Computed properties of HgSiS (P3m1)

HgSiS was derived from HgGeS (P3m1) by replacing Ge by Si.

Method
We optimised the atoms and lattice with plane-wave r2SCAN+rVV10 in VASP, keeping the symmetry. We then ran the hybrid HSE06 (VASP) and RPA@r2SCAN (VASP) on the result. For comparison we relaxed it with rev-vdW-DF2 (VASP).

Computing times, on virtual CPUs of a shared AMD EPYC server
Method | k-points | One run
r2SCAN+rVV10 (VASP) | 13×13×6 | 3.1 min on 1 CPU
rev-vdW-DF2 (VASP) | 13×13×6 | 64 s on 1 CPU
v2-sregTM (VASP) | 13×13×6 | 84 s on 1 CPU
HSE06 (VASP) | 8×8×3 | 2.3 min on 16 CPUs
RPA@r2SCAN (VASP) | n/a | 19 min on 16 CPUs
HSE06+BSE (VASP) | 13×13×5 | 34 min on 16 CPUs
One run is the wall time to compute the 3-atom cell from scratch, at fixed geometry with those k-points, plus any analysis of its bands, orbitals and charges, which differs between methods. The time of a method with +BSE in its name includes its semilocal bands and screening, but not the run whose gap it borrows. The RPA's time for a cell covers about twenty starts of its program, on the primitive cell and several k-meshes, which count as one run.

Spin-orbit coupling is left out of the properties listed below, though the crystal holds Hg. The formation energy's elemental references include the S8 molecule. The RPA's numerical error is about 5 meV per atom in a crystal with a clear gap and 15 in one without, or at times three times that, so it doesn't resolve smaller differences. Optical values are for the mean permittivity over polarisations, from direct transitions, broadened by 0.1 eV or more, and lack excitons, local fields and phonons. They have a k-mesh of their own (26×26×12), which can leave them a few per cent off. The onset of absorption is not the band gap. In tests on known crystals, it was typically 23% too low in PBEsol and 8% too low in r2SCAN.

Structure
The crystal is trigonal (P3m1). Its primitive cell in POSCAR format:
HgSiS
1.0
3.2861 0 0
-1.643 2.8458 0
0 0 7.4439
S Si Hg
1 1 1
Direct
0.6667 0.3333 0.5568
0.3333 0.6667 0.3812
0 0 0.996

Properties
Property | r2SCAN+rVV10 | HSE06 | rev-vdW-DF2 | RPA@r2SCAN
Band gap (eV) | 0.57 | 0.68 | 0.54 | n/a
Formation energy (eV/atom) | −0.066 | n/a | −0.117 | −0.108
Volume per atom (Å³) | 23.20 | n/a | 23.46 | n/a
Onset of strong absorption (10 per μm), in eV | 1.19 | n/a | 1.18 | n/a
Reflectance at 589 nm (%) | 41.8 | n/a | 42.4 | n/a
Refractive index at 589 nm | 3.36 | n/a | 3.44 | n/a

In r2SCAN+rVV10 the gap is indirect. LDA in the program GPAW has no result, as it relaxes the parent to another structure. Local-orbital vdW-DF-C09 in the program SIESTA has no result, as it relaxes the parent to another structure.